Cubic Yb4Se3O from first principles

Yb4Se3O was derived from YbSe (Fm-3m) by replacing 25% of the Se by S in an ordered pattern, then replacing S by O.

VASP relaxed the cell in r2SCAN, with PBE PAW potentials (O, Se, Yb_2), a 520 eV cutoff, Gaussian smearing of 0.02 eV. That geometry also served for the hybrid PBE0+D3(BJ) (our DFT code). A copy was also relaxed with the machine-learned potential MACE-MPA-0.

Computing times, on virtual CPUs of a shared Intel Xeon (Granite Rapids) server
Method | k-points | One run
r2SCAN (VASP) | 4×4×4 | not given
r2SCAN (our DFT code) | 4×4×4 | 58 s on 1 CPU
PBE0+D3(BJ) (our DFT code) | 3×3×3 | 84 s on 2 CPUs
MACE-MPA-0 | n/a | under 1 s on 1 CPU
One run is the wall time to compute the 8-atom cell from scratch, at fixed geometry with those k-points, plus any analysis of its bands, orbitals and charges, which differs between methods.

A machine-learned potential finds that this structure, once disturbed, distorts and gains at least 120 meV per atom. r2SCAN: The 4f electrons are frozen in the core as in Yb2+, so there are no 4f levels or moments. r2SCAN (VASP): With the Yb_2 pseudopotential, volumes can be far from those in all-electron runs with the same functional: YbO's is 5% smaller and YbF2's over 10% smaller, while YbS's is 4% larger.

{"space_group": "Pm-3m (No. 221)", "abc_angstrom": [5.648, 5.648, 5.648], "angles": [90, 90, 90], "sites": [["O", "1a", 0, 0, 0], ["Se", "3c", 0, 0.5, 0.5], ["Yb", "1b", 0.5, 0.5, 0.5], ["Yb", "3d", 0, 0, 0.5]]}

At 0 K, r2SCAN finds it unstable, with imaginary vibration at the zone centre (down to 163i cm⁻¹).

Band gap (eV): r2SCAN gives 2.27, PBE0+D3(BJ) gives 1.56
Formation energy (eV/atom): r2SCAN gives −2.455, MACE-MPA-0 gives −2.089
Volume per atom (Å³): r2SCAN gives 22.52, MACE-MPA-0 gives 23.55
Bulk modulus (GPa): r2SCAN gives 67, MACE-MPA-0 gives 55

In r2SCAN the valence edge is mainly O p and Se p; the conduction edge is mainly Yb d. In our DFT code, r2SCAN gives a band gap of 0.00 eV and a formation energy of −2.229 eV/atom. RPBE in our DFT code disagrees on the band gap, giving 0.00 eV.